Relaxed structures: Tb2B2C3

Films of Tb2B2C3 with (100) faces were cut to different thicknesses. Each has the bulk's composition, and bare surfaces. The in-plane lattice was held at the bulk's, and all atoms relaxed.

Tb2B2C3 (Cmmm), spin-polarized, relaxed in PBEsol:
{"group": "Cmmm", "cell": {"a": 3.325, "b": 13.175, "c": 3.621}, "sites": [["B", "4j", 0, 0.2822, 0.5], ["C", "2c", 0, 0.5, 0.5], ["C", "4j", 0, 0.3986, 0.5], ["Tb", "4i", 0, 0.1364, 0]]}

The (100) surface of Tb2B2C3 (Cmmm), 5.0 Å film, spin-polarized, relaxed in PBEsol:
21
Lattice="13.1752 0 0 0 3.6214 0 0 0 16.325" pbc="T T F"
Tb 4.626 0 6.446
Tb 8.549 0 6.446
C 1.33 1.811 6.48
C 11.845 1.811 6.48
C 0 1.811 6.563
B 2.778 1.811 6.644
B 10.397 1.811 6.644
Tb 1.62 0 8.162
Tb 11.555 0 8.162
B 3.672 1.811 8.162
C 5.238 1.811 8.162
C 6.588 1.811 8.162
C 7.938 1.811 8.162
B 9.503 1.811 8.162
B 2.778 1.811 9.681
B 10.397 1.811 9.681
C 0 1.811 9.762
C 1.33 1.811 9.845
C 11.845 1.811 9.845
Tb 4.626 0 9.879
Tb 8.549 0 9.879

The (100) surface of Tb2B2C3 (Cmmm), 6.6 Å film, spin-polarized, relaxed in PBEsol:
28
Lattice="13.1752 0 0 0 3.6214 0 0 0 17.9875" pbc="T T F"
Tb 4.565 0 6.34
Tb 8.61 0 6.34
C 1.321 1.811 6.587
C 11.855 1.811 6.587
C 0 1.811 6.706
B 2.754 1.811 6.72
B 10.421 1.811 6.72
C 5.248 1.811 7.932
C 7.927 1.811 7.932
B 3.699 1.811 8.168
C 6.588 1.811 8.185
B 9.476 1.811 8.168
Tb 1.685 0 8.257
Tb 11.491 0 8.257
Tb 4.903 0 9.731
Tb 8.272 0 9.731
C 0 1.811 9.802
B 2.888 1.811 9.819
B 10.287 1.811 9.819
C 1.339 1.811 10.056
C 11.836 1.811 10.056
B 3.833 1.811 11.267
C 6.588 1.811 11.282
B 9.342 1.811 11.267
C 5.267 1.811 11.401
C 7.908 1.811 11.401
Tb 2.022 0 11.647
Tb 11.153 0 11.647
